Computed properties of Hg3Te2I2 (Imma)

Hg3Te2I2 was derived from Hg3Se2I2 (Imma) by replacing Se by Te.

PBEsol: plane-wave DFT (VASP), gave the structure
HSE06@PBE: hybrid DFT (GPAW), at the PBEsol geometry
MACE-MPA-0: machine-learned potential, relaxed for itself
GLLB-SC: DFT with a model potential (GPAW), at the PBEsol geometry

Computing times, on virtual CPUs of a shared server
Method | k-points | One run
PBEsol (VASP) | 3×3×3 | not given
GLLB-SC (GPAW) | 3×3×3 | 4.9 min on 8 CPUs
r2SCAN (VASP) | 3×3×3 | not given
HSE06@PBE (GPAW) | 2×2×2 | 21 min on 8 CPUs
MACE-MPA-0 | n/a | 1.1 s on 1 CPU
One run is the wall time to compute the 28-atom cell from scratch, at fixed geometry with those k-points, plus any analysis of its bands, orbitals and charges, which differs between methods.

Spin-orbit coupling is left out of the properties listed below, though the crystal holds Hg, I and Te. The formation energy's elemental references include the I2 molecule.

data_Hg3Te2I2
_symmetry_space_group_name_H-M 'Imma'
_symmetry_Int_Tables_number 74
_cell_length_a 9.369
_cell_length_b 20.864
_cell_length_c 10.156
_cell_angle_alpha 90
_cell_angle_beta 90
_cell_angle_gamma 90
loop_
_atom_site_label
_atom_site_fract_x
_atom_site_fract_y
_atom_site_fract_z
Te1 0.216 0.6224 0.0074
I1 0 0.006 0.7401
I2 0 0.25 0.2766
I3 0 0.25 0.7396
Hg1 0.25 0.0872 0.25
Hg2 0.2046 0.25 0.0352
Hg3 0 0.1298 0.559

Hg has 2 I at 3.05 to 3.36 and 2 Te at 2.70 to 2.73 Å.

Property | Method and value
Band gap (eV) | PBEsol gives 1.16, HSE06@PBE gives 2.00, GLLB-SC gives 2.17
Formation energy (eV/atom) | PBEsol gives −0.307, MACE-MPA-0 gives −0.336
Volume per atom (Å³) | PBEsol gives 35.45, MACE-MPA-0 gives 39.69
Bulk modulus (GPa) | MACE-MPA-0 gives 13
Harmonic-mean electron mass (m_e) | PBEsol gives 0.184

In PBEsol the gap is direct; the valence edge is mainly I p and Te p; the conduction edge is mainly Hg s and Te p.

At 0 K, MACE-MPA-0 finds no imaginary vibration at the zone centre.